Relaxed structures: LiVTe2

The Li and V atoms of LiVTe2 were arranged in different patterns on the sites that they share. All patterns used one cell of 16 atoms with 8 of these sites, and the atoms and the lattice relaxed.

LiVTe2 (P63/mmc), relaxed in r2SCAN (VASP):
{"group": "P6_3/mmc", "cell": {"a": 3.71, "c": 14.549}, "sites": [["Li", "2a", 0, 0, 0], ["Te", "4f", "1/3", "2/3", 0.1351], ["V", "2b", 0, 0, 0.25]]}

LiVTe2 (P63/mmc), relaxed in PBEsol (Quantum ESPRESSO):
{"group": "P6_3/mmc", "cell": {"a": 3.647, "c": 14.536}, "sites": [["Li", "2a", 0, 0, 0], ["Te", "4f", "1/3", "2/3", 0.135], ["V", "2b", 0, 0, 0.25]]}

LiVTe2 (P-3m1), unstable to distortion according to a learned potential, relaxed in PBEsol (Quantum ESPRESSO):
{"group": "P-3m1", "cell": {"a": 3.618, "c": 29.734}, "sites": [["Li", "2c", 0, 0, 0.1336], ["Li", "2c", 0, 0, 0.258], ["Te", "2d", "1/3", "2/3", 0.3298], ["Te", "2d", "1/3", "2/3", 0.4434], ["Te", "2d", "1/3", "2/3", 0.8039], ["Te", "2d", "1/3", "2/3", 0.9435], ["V", "1a", 0, 0, 0], ["V", "1b", 0, 0, 0.5], ["V", "2c", 0, 0, 0.3867]]}

LiVTe2 (P-6m2), unstable to distortion according to a learned potential, relaxed in PBEsol (Quantum ESPRESSO):
{"group": "P-6m2", "cell": {"a": 3.62, "c": 29.751}, "sites": [["Li", "2g", 0, 0, 0.1259], ["Li", "2g", 0, 0, 0.2521], ["Te", "2h", "1/3", "2/3", 0.0566], ["Te", "2h", "1/3", "2/3", 0.4434], ["Te", "2i", "2/3", "1/3", 0.1898], ["Te", "2i", "2/3", "1/3", 0.3305], ["V", "1a", 0, 0, 0], ["V", "1b", 0, 0, 0.5], ["V", "2g", 0, 0, 0.3864]]}

LiVTe2 (P3m1), relaxed in r2SCAN (VASP):
{"group": "P3m1", "cell": {"a": 3.699, "c": 14.904}, "sites": [["Li", "1a", 0, 0, 0.7602], ["Li", "1a", 0, 0, 0.9993], ["Te", "1b", "1/3", "2/3", 0.1467], ["Te", "1b", "1/3", "2/3", 0.3713], ["Te", "1c", "2/3", "1/3", 0.5964], ["Te", "1c", "2/3", "1/3", 0.8795], ["V", "1a", 0, 0, 0.26], ["V", "1a", 0, 0, 0.4866]]}

LiVTe2 (P3m1), relaxed in PBEsol (Quantum ESPRESSO):
{"group": "P3m1", "cell": {"a": 3.624, "c": 14.854}, "sites": [["Li", "1a", 0, 0, 0.0024], ["Li", "1a", 0, 0, 0.7545], ["Te", "1b", "1/3", "2/3", 0.5987], ["Te", "1b", "1/3", "2/3", 0.879], ["Te", "1c", "2/3", "1/3", 0.1462], ["Te", "1c", "2/3", "1/3", 0.3722], ["V", "1a", 0, 0, 0.2603], ["V", "1a", 0, 0, 0.4868]]}
